Relaxed structures: CuAsS

Superlattices of CuAsS and AgAsS were built with (010) interfaces. Each has n planes of Cu and then n of Ag, and n was varied. Each stands free: its atoms and lattice relaxed, so the two kinds of layer share one in-plane lattice. The two pure crystals are given unstrained, in the same structure.

CuAsS (Pnma), relaxed in r2SCAN (VASP):
{"group": "Pnma", "cell": {"a": 11.339, "b": 3.77, "c": 5.409}, "sites": [["As", "4c", 0.0135, 0.25, 0.3486], ["Cu", "4c", 0.1741, 0.25, 0.0664], ["S", "4c", 0.1681, 0.75, 0.8266]]}

CuAsS (Pnma), relaxed in SG4 (VASP):
{"group": "Pnma", "cell": {"a": 11.238, "b": 3.749, "c": 5.357}, "sites": [["As", "4c", 0.0154, 0.25, 0.3481], ["Cu", "4c", 0.1756, 0.25, 0.0608], ["S", "4c", 0.169, 0.75, 0.8266]]}

CuAgAs2S2 (Pmc21), 1 + 1 superlattice, relaxed in r2SCAN (VASP):
{"group": "Pmc2_1", "cell": {"a": 3.836, "b": 5.731, "c": 11.591}, "sites": [["Ag", "2a", 0, 0.3156, 0.3253], ["As", "2a", 0, 0.3919, 0.9924], ["As", "2b", 0.5, 0.1072, 0.0188], ["Cu", "2b", 0.5, 0.1889, 0.6688], ["S", "2a", 0, 0.4065, 0.6585], ["S", "2b", 0.5, 0.0283, 0.3362]]}

CuAgAs2S2 (Pmc21), 1 + 1 superlattice, relaxed in PBEsol (GPAW):
{"group": "Pmc2_1", "cell": {"a": 3.833, "b": 5.659, "c": 11.503}, "sites": [["Ag", "2a", 0, 0.3136, 0.3247], ["As", "2a", 0, 0.3913, 0.9907], ["As", "2b", 0.5, 0.1051, 0.0198], ["Cu", "2b", 0.5, 0.192, 0.6702], ["S", "2a", 0, 0.4059, 0.6603], ["S", "2b", 0.5, 0.0347, 0.3343]]}

CuAgAs2S2 (Pmc21), 1 + 1 superlattice, relaxed in SG4 (VASP):
{"group": "Pmc2_1", "cell": {"a": 3.811, "b": 5.661, "c": 11.455}, "sites": [["Ag", "2a", 0, 0.3116, 0.3243], ["As", "2a", 0, 0.3911, 0.9902], ["As", "2b", 0.5, 0.1053, 0.0207], ["Cu", "2b", 0.5, 0.1938, 0.6701], ["S", "2a", 0, 0.407, 0.6599], ["S", "2b", 0.5, 0.0316, 0.3348]]}

CuAgAs2S2 (P21/c), 2 + 2 superlattice, relaxed in PBEsol (GPAW):
{"group": "P2_1/c", "cell": {"a": 7.873, "b": 5.538, "c": 11.429, "beta": 91.81}, "sites": [["Ag", "4e", 0.3805, 0.5445, 0.6822], ["As", "4e", 0.1171, 0.1516, 0.4883], ["As", "4e", 0.3705, 0.6283, 0.0219], ["Cu", "4e", 0.1127, 0.0591, 0.8318], ["S", "4e", 0.1145, 0.1926, 0.1728], ["S", "4e", 0.3522, 0.6707, 0.35]]}

CuAgAs2S2 (P21/c), 2 + 2 superlattice, relaxed in SG4 (VASP):
{"group": "P2_1/c", "cell": {"a": 7.887, "b": 5.502, "c": 11.329, "beta": 93.01}, "sites": [["Ag", "4e", 0.3892, 0.5379, 0.6865], ["As", "4e", 0.1167, 0.1509, 0.4883], ["As", "4e", 0.3724, 0.6253, 0.0258], ["Cu", "4e", 0.1081, 0.0576, 0.8318], ["S", "4e", 0.1186, 0.1912, 0.1734], ["S", "4e", 0.3467, 0.6717, 0.353]]}

AgAsS (Pnma), relaxed in r2SCAN (VASP):
{"group": "Pnma", "cell": {"a": 12.023, "b": 3.866, "c": 6.034}, "sites": [["Ag", "4c", 0.1646, 0.25, 0.0659], ["As", "4c", 0.0103, 0.25, 0.3645], ["S", "4c", 0.1573, 0.75, 0.7902]]}

AgAsS (Pnma), relaxed in SG4 (VASP):
{"group": "Pnma", "cell": {"a": 11.839, "b": 3.851, "c": 5.942}, "sites": [["Ag", "4c", 0.1656, 0.25, 0.061], ["As", "4c", 0.0121, 0.25, 0.3634], ["S", "4c", 0.1595, 0.75, 0.7936]]}
